Relaxed structures: VNi

Films of VNi with (110) faces were cut to different thicknesses. Each has the bulk's composition, and bare surfaces. Indices refer to the conventional cell of the ordered crystal (P4/mmm). On the cubic axes of the simpler crystal in which V and Ni aren't told apart, (110) is of the type {100}. The in-plane lattice was held at the bulk's, and all atoms relaxed.

The (110) surface of VNi (P4/mmm), 5.3 Å film, relaxed in r2SCAN:
6
Lattice="3.7098 0 0 0 3.5325 0 0 0 16.5176" pbc="T T F"
V 0 1.766 6.548
Ni 1.855 0 6.589
V 0 0 8.259
Ni 1.855 1.766 8.259
Ni 1.855 0 9.929
V 0 1.766 9.97

The (110) surface of VNi (P4/mmm), 5.3 Å film, relaxed in PBEsol:
6
Lattice="3.6899 0 0 0 3.5185 0 0 0 16.5176" pbc="T T F"
Ni 1.845 0 6.591
V 0 1.759 6.561
V 0 0 8.259
Ni 1.845 1.759 8.259
Ni 1.845 0 9.927
V 0 1.759 9.957

The (110) surface of VNi (P4/mmm), 7.0 Å film, relaxed in r2SCAN:
8
Lattice="3.7098 0 0 0 3.5325 0 0 0 18.2764" pbc="T T F"
V 0 1.766 6.506
Ni 1.855 0 6.589
V 0 0 8.237
Ni 1.855 1.766 8.247
Ni 1.855 0 10.029
V 0 1.766 10.039
Ni 1.855 1.766 11.688
V 0 0 11.771

The (110) surface of VNi (P4/mmm), 7.0 Å film, relaxed in PBEsol:
8
Lattice="3.6899 0 0 0 3.5185 0 0 0 18.2764" pbc="T T F"
V 0 1.759 6.522
Ni 1.845 0 6.594
V 0 0 8.246
Ni 1.845 1.759 8.247
Ni 1.845 0 10.029
V 0 1.759 10.03
Ni 1.845 1.759 11.682
V 0 0 11.755

The (110) surface of VNi (P4/mmm), 8.8 Å film, relaxed in r2SCAN:
10
Lattice="3.7098 0 0 0 3.5325 0 0 0 20.0352" pbc="T T F"
V 0 1.766 6.516
Ni 1.855 0 6.595
V 0 0 8.214
Ni 1.855 1.766 8.26
Ni 1.855 0 10.018
V 0 1.766 10.018
V 0 0 11.821
Ni 1.855 1.766 11.775
Ni 1.855 0 13.44
V 0 1.766 13.52

The (110) surface of VNi (P4/mmm), 8.8 Å film, relaxed in PBEsol:
10
Lattice="3.6899 0 0 0 3.5185 0 0 0 20.0352" pbc="T T F"
V 0 1.759 6.537
Ni 1.845 0 6.603
V 0 0 8.223
Ni 1.845 1.759 8.262
Ni 1.845 0 10.018
V 0 1.759 10.018
V 0 0 11.813
Ni 1.845 1.759 11.773
Ni 1.845 0 13.432
V 0 1.759 13.498

The (110) surface of VNi (P4/mmm), 10.6 Å film, relaxed in r2SCAN:
12
Lattice="3.7098 0 0 0 3.5325 0 0 0 21.7941" pbc="T T F"
V 0 1.766 6.523
Ni 1.855 0 6.585
V 0 0 8.218
Ni 1.855 1.766 8.247
Ni 1.855 0 10.022
V 0 1.766 9.997
V 0 0 11.797
Ni 1.855 1.766 11.772
Ni 1.855 0 13.547
V 0 1.766 13.576
Ni 1.855 1.766 15.209
V 0 0 15.271

The (110) surface of VNi (P4/mmm), 10.6 Å film, relaxed in PBEsol:
12
Lattice="3.6899 0 0 0 3.5185 0 0 0 21.7941" pbc="T T F"
V 0 1.759 6.549
Ni 1.845 0 6.596
V 0 0 8.233
Ni 1.845 1.759 8.253
Ni 1.845 0 10.025
V 0 1.759 9.995
V 0 0 11.799
Ni 1.845 1.759 11.769
Ni 1.845 0 13.541
V 0 1.759 13.561
V 0 0 15.245
Ni 1.845 1.759 15.198
